Relaxed structures: MgZnO2

Films of MgZnO2 with (010) faces were cut to different thicknesses. Each has the bulk's composition, and bare surfaces. Indices refer to the conventional cell of the ordered crystal (Cm). On the hexagonal axes of the simpler crystal in which Mg and Zn aren't told apart, (010) is of the type {11-20}. The in-plane lattice was held at the bulk's, and all atoms relaxed.

MgZnO2 (Cm), relaxed in LDA (VASP):
{"group": "Cm", "cell": {"a": 11.575, "b": 3.234, "c": 5.548, "beta": 118.05}, "sites": [["Mg", "2a", 0.0028, 0.5, 0.8362], ["Mg", "2a", 0.2512, 0.5, 0.4237], ["O", "2a", 0.0577, 0, 0.7244], ["O", "2a", 0.0599, 0.5, 0.2273], ["O", "2a", 0.3063, 0.5, 0.1398], ["O", "2a", 0.3116, 0, 0.6423], ["Zn", "2a", 0.2506, 0, 0.9139], ["Zn", "2a", 0.4993, 0.5, 0.3318]]}

The (010) surface of MgZnO2 (Cm), 4.9 Å film, relaxed in LDA (VASP):
24
Lattice="10.2164 0 0 -0.0573 5.5475 0 0 0 16.2344" pbc="T T F"
O 4.509 0.96 6.511
O 9.525 0.955 6.506
O 1.811 4.569 6.517
O 7.025 4.612 6.503
Mg 7.662 0.883 6.605
Mg 10.163 4.753 6.589
Zn 2.676 0.66 6.697
Zn 5.193 4.807 6.729
O 1.935 1.778 8.117
Zn 10.163 1.816 8.117
Mg 5.028 1.931 8.117
O 6.967 1.86 8.117
Mg 2.408 3.648 8.117
O 4.376 3.742 8.117
Zn 7.634 3.694 8.117
O 9.585 3.702 8.117
Zn 2.676 0.66 9.538
Zn 5.193 4.807 9.505
Mg 7.662 0.883 9.63
Mg 10.163 4.753 9.645
O 4.509 0.96 9.723
O 9.525 0.955 9.728
O 1.811 4.569 9.717
O 7.025 4.612 9.731

The (010) surface of MgZnO2 (Cm), 6.5 Å film, relaxed in LDA (VASP):
32
Lattice="10.2164 0 0 -0.0573 5.5475 0 0 0 17.8516" pbc="T T F"
O 4.545 0.936 6.549
O 9.496 0.957 6.451
O 1.813 4.618 6.505
O 7.026 4.592 6.519
Mg 7.636 0.862 6.623
Mg 10.163 4.772 6.559
Zn 2.709 0.689 6.734
Zn 5.205 4.779 6.845
Zn 10.171 1.851 7.982
O 1.928 1.813 8.105
O 6.996 1.828 8.147
Mg 5.056 1.9 8.138
Mg 2.446 3.685 8.056
Zn 7.632 3.662 8.091
O 9.593 3.72 8.08
O 4.398 3.716 8.188
O 9.535 0.942 9.663
O 1.859 4.602 9.705
O 7.008 4.587 9.747
Mg 10.136 4.674 9.714
Zn 2.552 0.889 9.76
O 4.513 0.946 9.772
Mg 7.583 0.912 9.796
Zn 5.035 4.625 9.869
Zn 0.126 2.005 11.006
Zn 7.789 3.463 11.118
Mg 2.499 3.636 11.229
O 1.947 1.818 11.333
O 6.949 1.844 11.347
Mg 5.084 1.999 11.293
O 9.625 3.709 11.302
O 4.359 3.731 11.401

The (010) surface of MgZnO2 (Cm), 8.1 Å film, relaxed in LDA (VASP):
40
Lattice="10.2164 0 0 -0.0573 5.5475 0 0 0 19.4689" pbc="T T F"
O 4.536 0.935 6.513
O 9.516 0.957 6.498
O 1.81 4.602 6.516
O 7.044 4.609 6.507
Mg 7.655 0.882 6.611
Mg 10.162 4.762 6.587
Zn 2.702 0.676 6.723
Zn 5.216 4.786 6.785
O 1.943 1.803 8.106
Zn 10.179 1.829 8.061
Mg 5.045 1.898 8.105
O 6.988 1.855 8.123
Mg 2.441 3.676 8.073
O 4.4 3.718 8.132
Zn 7.635 3.69 8.103
O 9.592 3.703 8.102
Zn 2.511 0.865 9.734
O 9.595 0.938 9.734
O 4.492 0.959 9.734
Mg 7.64 0.965 9.734
O 1.877 4.56 9.734
O 7.013 4.628 9.734
Mg 10.14 4.623 9.734
Zn 5.038 4.652 9.734
O 6.988 1.855 11.346
O 4.4 3.718 11.337
O 1.943 1.803 11.363
Zn 10.179 1.829 11.408
Mg 5.045 1.898 11.364
Mg 2.441 3.676 11.395
Zn 7.635 3.69 11.366
O 9.592 3.703 11.367
Zn 2.702 0.676 12.745
Zn 5.216 4.786 12.684
Mg 7.655 0.882 12.858
Mg 10.162 4.762 12.882
O 4.536 0.935 12.955
O 9.516 0.957 12.971
O 1.81 4.602 12.953
O 7.044 4.609 12.961
